Relaxed structures: Ba3SrSi8

Biaxial strain was applied to Ba3SrSi8 in the (11-20) plane. Positive strain is tensile. Indices refer to the conventional cell of the ordered crystal (R32). On the cubic axes of the simpler crystal in which Sr and Ba aren't told apart, (11-20) is of the type {110}. The atoms and the rest of the lattice relaxed, so that the only stress is the imposed one.

Ba3SrSi8 (R32), -1.6% biaxial strain in the (11-20) plane, relaxed in PBEsol (VASP):
{"group": "C2", "cell": {"a": 9.232, "b": 9.432, "c": 6.513, "beta": 90.36}, "sites": [["Ba", "2a", 0, 0.7508, 0], ["Ba", "4c", 0.1252, 0.1242, 0.2486], ["Si", "4c", 0.124, 0.4206, 0.9529], ["Si", "4c", 0.1252, 0.8279, 0.5432], ["Si", "4c", 0.2023, 0.2515, 0.7042], ["Si", "4c", 0.21, 0.0008, 0.7868], ["Sr", "2b", 0, 0.4993, 0.5]]}

Ba3SrSi8 (R32), -0.8% biaxial strain in the (11-20) plane, relaxed in PBEsol (VASP):
{"group": "C2", "cell": {"a": 9.307, "b": 9.386, "c": 6.566, "beta": 90.36}, "sites": [["Ba", "2a", 0, 0.7509, 0], ["Ba", "4c", 0.1248, 0.1244, 0.2488], ["Si", "4c", 0.1237, 0.4206, 0.9525], ["Si", "4c", 0.1249, 0.8277, 0.5437], ["Si", "4c", 0.2032, 0.2517, 0.7036], ["Si", "4c", 0.2107, 0.0004, 0.7877], ["Sr", "2b", 0, 0.4997, 0.5]]}

Ba3SrSi8 (R32), +0.8% biaxial strain in the (11-20) plane, relaxed in PBEsol (VASP):
{"group": "C2", "cell": {"a": 9.457, "b": 9.298, "c": 6.672, "beta": 90.36}, "sites": [["Ba", "2a", 0, 0.7512, 0], ["Ba", "4c", 0.1242, 0.1246, 0.2492], ["Si", "4c", 0.1234, 0.4205, 0.952], ["Si", "4c", 0.1244, 0.8275, 0.5444], ["Si", "4c", 0.2048, 0.2521, 0.7024], ["Si", "4c", 0.2121, 0.9996, 0.7893], ["Sr", "2b", 0, 0.5003, 0.5]]}

Ba3SrSi8 (R32), +1.6% biaxial strain in the (11-20) plane, relaxed in PBEsol (VASP):
{"group": "C2", "cell": {"a": 9.532, "b": 9.257, "c": 6.725, "beta": 90.36}, "sites": [["Ba", "2a", 0, 0.7513, 0], ["Ba", "4c", 0.124, 0.1248, 0.2494], ["Si", "4c", 0.1233, 0.4205, 0.9518], ["Si", "4c", 0.1243, 0.8274, 0.5447], ["Si", "4c", 0.2056, 0.2523, 0.7019], ["Si", "4c", 0.2127, 0.9992, 0.79], ["Sr", "2b", 0, 0.5005, 0.5]]}

Ba3SrSi8 (R32), +1.6% biaxial strain in the (11-20) plane, other dimensions held, relaxed in PBEsol (VASP):
{"group": "C2", "cell": {"a": 9.532, "b": 9.34, "c": 6.725, "beta": 90.36}, "sites": [["Ba", "2a", 0, 0.7509, 0], ["Ba", "4c", 0.1243, 0.1248, 0.2494], ["Si", "4c", 0.1234, 0.4203, 0.9521], ["Si", "4c", 0.1244, 0.8276, 0.5443], ["Si", "4c", 0.2052, 0.2521, 0.7025], ["Si", "4c", 0.2122, 0.9995, 0.7895], ["Sr", "2b", 0, 0.5004, 0.5]]}
